Relaxed structures: Cu2O

A uniaxial stress strained Cu2O along [110]. Positive strain is tensile. The atoms and the rest of the lattice relaxed, so that the only stress is the imposed one.

Cu2O (Pn-3m), -2% uniaxial strain along [110], relaxed in PBEsol (GPAW):
{"group": "Cmme", "cell": {"a": 5.888, "b": 6.104, "c": 4.263}, "sites": [["Cu", "4d", 0, 0, 0.5], ["Cu", "4e", 0.25, 0.25, 0], ["O", "4g", 0, 0.25, 0.7414]]}

Cu2O (Pn-3m), -1% uniaxial strain along [110], relaxed in PBEsol (GPAW):
{"group": "Cmme", "cell": {"a": 5.948, "b": 6.056, "c": 4.256}, "sites": [["Cu", "4d", 0, 0, 0.5], ["Cu", "4e", 0.25, 0.25, 0], ["O", "4g", 0, 0.25, 0.7457]]}

Cu2O (Pn-3m), +1% uniaxial strain along [110], relaxed in PBEsol (GPAW):
{"group": "Cmme", "cell": {"a": 5.961, "b": 6.069, "c": 4.24}, "sites": [["Cu", "4d", 0, 0, 0.5], ["Cu", "4e", 0.25, 0.25, 0], ["O", "4g", 0, 0.25, 0.7457]]}

Cu2O (Pn-3m), +1% uniaxial strain along [110], relaxed in LDA (SIESTA):
{"group": "Cmme", "cell": {"a": 5.679, "b": 5.972, "c": 4.298}, "sites": [["Cu", "4d", 0, 0, 0.5], ["Cu", "4e", 0.25, 0.25, 0], ["O", "4g", 0, 0.25, 0.7382]]}

Cu2O (Pn-3m), +2% uniaxial strain along [110], relaxed in PBEsol (GPAW):
{"group": "Cmme", "cell": {"a": 5.915, "b": 6.129, "c": 4.23}, "sites": [["Cu", "4d", 0, 0, 0.5], ["Cu", "4e", 0.25, 0.25, 0], ["O", "4g", 0, 0.25, 0.7414]]}

Cu2O (Pn-3m), +2% uniaxial strain along [110], relaxed in PBE (VASP):
{"group": "Cmme", "cell": {"a": 6.028, "b": 6.215, "c": 4.274}, "sites": [["Cu", "4d", 0, 0, 0.5], ["Cu", "4e", 0.25, 0.25, 0], ["O", "4g", 0, 0.25, 0.7429]]}

Cu2O (Pn-3m), +2% uniaxial strain along [110], relaxed in LDA (SIESTA):
{"group": "Cmme", "cell": {"a": 5.656, "b": 6.031, "c": 4.27}, "sites": [["Cu", "4d", 0, 0, 0.5], ["Cu", "4e", 0.25, 0.25, 0], ["O", "4g", 0, 0.25, 0.7346]]}

Cu2O (Pn-3m), +2% uniaxial strain along [110], other dimensions held, relaxed in PBEsol (GPAW):
{"group": "Cmme", "cell": {"a": 6.009, "b": 6.129, "c": 4.249}, "sites": [["Cu", "4d", 0, 0, 0.5], ["Cu", "4e", 0.25, 0.25, 0], ["O", "4g", 0, 0.25, 0.7453]]}

Cu2O (Pn-3m), +2% uniaxial strain along [110], other dimensions held, relaxed in LDA (SIESTA):
{"group": "Cmme", "cell": {"a": 5.913, "b": 6.031, "c": 4.181}, "sites": [["Cu", "4d", 0, 0, 0.5], ["Cu", "4e", 0.25, 0.25, 0], ["O", "4g", 0, 0.25, 0.745]]}
